Relaxed structures: HfZr3N4

In HfZr3N4, one Hf atom in 4 was replaced by Ti, Nb or Ta. All runs used one cell of 32 atoms, in which the atoms and the lattice relaxed.

Ti substituting for Hf in HfZr3N4 (Pm-3m), 1 in 4, relaxed in r2SCAN (VASP):
{"group": "Im-3m", "cell": {"a": 9.116}, "sites": [["Hf", "6b", 0, 0, 0.5], ["N", "8c", 0.25, 0.25, 0.25], ["N", "12d", 0, 0.25, 0.5], ["N", "12e", 0, 0, 0.2512], ["Ti", "2a", 0, 0, 0], ["Zr", "24h", 0, 0.248, 0.248]]}

Ti substituting for Hf in HfZr3N4 (Pm-3m), 1 in 4, relaxed in PBEsol (VASP):
{"group": "Im-3m", "cell": {"a": 9.053}, "sites": [["Hf", "6b", 0, 0, 0.5], ["N", "8c", 0.25, 0.25, 0.25], ["N", "12d", 0, 0.25, 0.5], ["N", "12e", 0, 0, 0.2495], ["Ti", "2a", 0, 0, 0], ["Zr", "24h", 0, 0.2482, 0.2482]]}

Nb substituting for Hf in HfZr3N4 (Pm-3m), 1 in 4, relaxed in r2SCAN (VASP):
{"group": "Im-3m", "cell": {"a": 9.129}, "sites": [["Hf", "6b", 0, 0, 0.5], ["N", "8c", 0.25, 0.25, 0.25], ["N", "12d", 0, 0.25, 0.5], ["N", "12e", 0, 0, 0.257], ["Nb", "2a", 0, 0, 0], ["Zr", "24h", 0, 0.2478, 0.2478]]}

Nb substituting for Hf in HfZr3N4 (Pm-3m), 1 in 4, relaxed in PBEsol (VASP):
{"group": "Im-3m", "cell": {"a": 9.065}, "sites": [["Hf", "6b", 0, 0, 0.5], ["N", "8c", 0.25, 0.25, 0.25], ["N", "12d", 0, 0.25, 0.5], ["N", "12e", 0, 0, 0.2543], ["Nb", "2a", 0, 0, 0], ["Zr", "24h", 0, 0.2483, 0.2483]]}

Ta substituting for Hf in HfZr3N4 (Pm-3m), 1 in 4, relaxed in r2SCAN (VASP):
{"group": "Im-3m", "cell": {"a": 9.123}, "sites": [["Hf", "6b", 0, 0, 0.5], ["N", "8c", 0.25, 0.25, 0.25], ["N", "12d", 0, 0.25, 0.5], ["N", "12e", 0, 0, 0.2535], ["Ta", "2a", 0, 0, 0], ["Zr", "24h", 0, 0.2482, 0.2482]]}

Ta substituting for Hf in HfZr3N4 (Pm-3m), 1 in 4, relaxed in PBEsol (VASP):
{"group": "Im-3m", "cell": {"a": 9.061}, "sites": [["Hf", "6b", 0, 0, 0.5], ["N", "8c", 0.25, 0.25, 0.25], ["N", "12d", 0, 0.25, 0.5], ["N", "12e", 0, 0, 0.2512], ["Ta", "2a", 0, 0, 0], ["Zr", "24h", 0, 0.2487, 0.2487]]}
